Relaxed structures: Cu2InAlSe4

In Cu2InAlSe4, a fraction x of the Cu atoms was replaced by Li. Every composition used one cell of 8 atoms with 2 of these sites, and the atoms and the lattice relaxed.

Cu2InAlSe4 (I-4), relaxed in vdW-DF3-opt2 (Quantum ESPRESSO):
{"group": "I-4", "cell": {"a": 5.702, "c": 11.395}, "sites": [["Al", "2c", 0, 0.5, 0.25], ["Cu", "2a", 0, 0, 0], ["Cu", "2d", 0, 0.5, 0.75], ["In", "2b", 0, 0, 0.5], ["Se", "8g", 0.2336, 0.7664, 0.868]]}

Cu2InAlSe4 (I-4), relaxed in PBEsol+D3 (GPAW):
{"group": "I-4", "cell": {"a": 5.61, "c": 11.227}, "sites": [["Al", "2c", 0, 0.5, 0.25], ["Cu", "2a", 0, 0, 0], ["Cu", "2d", 0, 0.5, 0.75], ["In", "2b", 0, 0, 0.5], ["Se", "8g", 0.2325, 0.7651, 0.8685]]}

Cu2InAlSe4 (I-4), relaxed in rSCAN (GPAW):
{"group": "I-4", "cell": {"a": 5.699, "c": 11.356}, "sites": [["Al", "2c", 0, 0.5, 0.25], ["Cu", "2a", 0, 0, 0], ["Cu", "2d", 0, 0.5, 0.75], ["In", "2b", 0, 0, 0.5], ["Se", "8g", 0.2339, 0.2378, 0.1318]]}

Cu2InAlSe4 (I-4), relaxed in HISS (our DFT code):
{"group": "I-4", "cell": {"a": 5.712, "c": 11.326}, "sites": [["Al", "2c", 0, 0.5, 0.25], ["Cu", "2a", 0, 0, 0], ["Cu", "2d", 0, 0.5, 0.75], ["In", "2b", 0, 0, 0.5], ["Se", "8g", 0.2348, 0.2443, 0.1313]]}

Cu2InAlSe4 (I-4), relaxed in WC (SIESTA):
{"group": "I-4", "cell": {"a": 5.685, "c": 11.408}, "sites": [["Al", "2c", 0, 0.5, 0.25], ["Cu", "2a", 0, 0, 0], ["Cu", "2d", 0, 0.5, 0.75], ["In", "2b", 0, 0, 0.5], ["Se", "8g", 0.2319, 0.7661, 0.8679]]}

LiCuInAlSe4 (I-4), relaxed in PBEsol (our DFT code):
{"group": "I-4", "cell": {"a": 5.688, "c": 11.514}, "sites": [["Al", "2c", 0, 0.5, 0.25], ["Cu", "2d", 0, 0.5, 0.75], ["In", "2b", 0, 0, 0.5], ["Li", "2a", 0, 0, 0], ["Se", "8g", 0.241, 0.241, 0.1348]]}

LiCuInAlSe4 (I-4), relaxed in r2SCAN (our DFT code):
{"group": "I-4", "cell": {"a": 5.738, "c": 11.523}, "sites": [["Al", "2c", 0, 0.5, 0.25], ["Cu", "2d", 0, 0.5, 0.75], ["In", "2b", 0, 0, 0.5], ["Li", "2a", 0, 0, 0], ["Se", "8g", 0.2398, 0.2455, 0.1346]]}

LiCuInAlSe4 (I-4), relaxed in vdW-DF3-opt2 (Quantum ESPRESSO):
{"group": "I-4", "cell": {"a": 5.726, "c": 11.571}, "sites": [["Al", "2c", 0, 0.5, 0.25], ["Cu", "2d", 0, 0.5, 0.75], ["In", "2b", 0, 0, 0.5], ["Li", "2a", 0, 0, 0], ["Se", "8g", 0.2385, 0.2411, 0.1343]]}

LiCuInAlSe4 (I-4), relaxed in PBEsol+D3 (GPAW):
{"group": "I-4", "cell": {"a": 5.634, "c": 11.404}, "sites": [["Al", "2c", 0, 0.5, 0.25], ["Cu", "2d", 0, 0.5, 0.75], ["In", "2b", 0, 0, 0.5], ["Li", "2a", 0, 0, 0], ["Se", "8g", 0.2397, 0.7602, 0.8662]]}

LiCuInAlSe4 (I-4), relaxed in rSCAN (GPAW):
{"group": "I-4", "cell": {"a": 5.74, "c": 11.51}, "sites": [["Al", "2c", 0, 0.5, 0.25], ["Cu", "2d", 0, 0.5, 0.75], ["In", "2b", 0, 0, 0.5], ["Li", "2a", 0, 0, 0], ["Se", "8g", 0.2399, 0.2463, 0.1345]]}

LiCuInAlSe4 (I-4), relaxed in HISS (our DFT code):
{"group": "I-4", "cell": {"a": 5.754, "c": 11.409}, "sites": [["Al", "2c", 0, 0.5, 0.25], ["Cu", "2d", 0, 0.5, 0.75], ["In", "2b", 0, 0, 0.5], ["Li", "2a", 0, 0, 0], ["Se", "8g", 0.2388, 0.2507, 0.1332]]}

LiCuInAlSe4 (I-4), relaxed in WC (SIESTA):
{"group": "I-4", "cell": {"a": 5.715, "c": 11.586}, "sites": [["Al", "2c", 0, 0.5, 0.25], ["Cu", "2d", 0, 0.5, 0.75], ["In", "2b", 0, 0, 0.5], ["Li", "2a", 0, 0, 0], ["Se", "8g", 0.2397, 0.2404, 0.1349]]}

Li2InAlSe4 (I-4), relaxed in vdW-DF3-opt2 (Quantum ESPRESSO):
{"group": "I-4", "cell": {"a": 5.908, "c": 11.288}, "sites": [["Al", "2c", 0, 0.5, 0.25], ["In", "2b", 0, 0, 0.5], ["Li", "2a", 0, 0, 0], ["Li", "2d", 0, 0.5, 0.75], ["Se", "8g", 0.2333, 0.253, 0.132]]}

Li2InAlSe4 (I-4), relaxed in PBEsol+D3 (GPAW):
{"group": "I-4", "cell": {"a": 5.823, "c": 11.107}, "sites": [["Al", "2c", 0, 0.5, 0.25], ["In", "2b", 0, 0, 0.5], ["Li", "2a", 0, 0, 0], ["Li", "2d", 0, 0.5, 0.75], ["Se", "8g", 0.2345, 0.2516, 0.1315]]}

Li2InAlSe4 (I-4), relaxed in HISS (our DFT code):
{"group": "I-4", "cell": {"a": 5.909, "c": 11.182}, "sites": [["Al", "2c", 0, 0.5, 0.25], ["In", "2b", 0, 0, 0.5], ["Li", "2a", 0, 0, 0], ["Li", "2d", 0, 0.5, 0.75], ["Se", "8g", 0.2344, 0.2602, 0.1314]]}

Li2InAlSe4 (I-4), relaxed in WC (SIESTA):
{"group": "I-4", "cell": {"a": 5.927, "c": 11.242}, "sites": [["Al", "2c", 0, 0.5, 0.25], ["In", "2b", 0, 0, 0.5], ["Li", "2a", 0, 0, 0], ["Li", "2d", 0, 0.5, 0.75], ["Se", "8g", 0.2336, 0.2545, 0.1323]]}
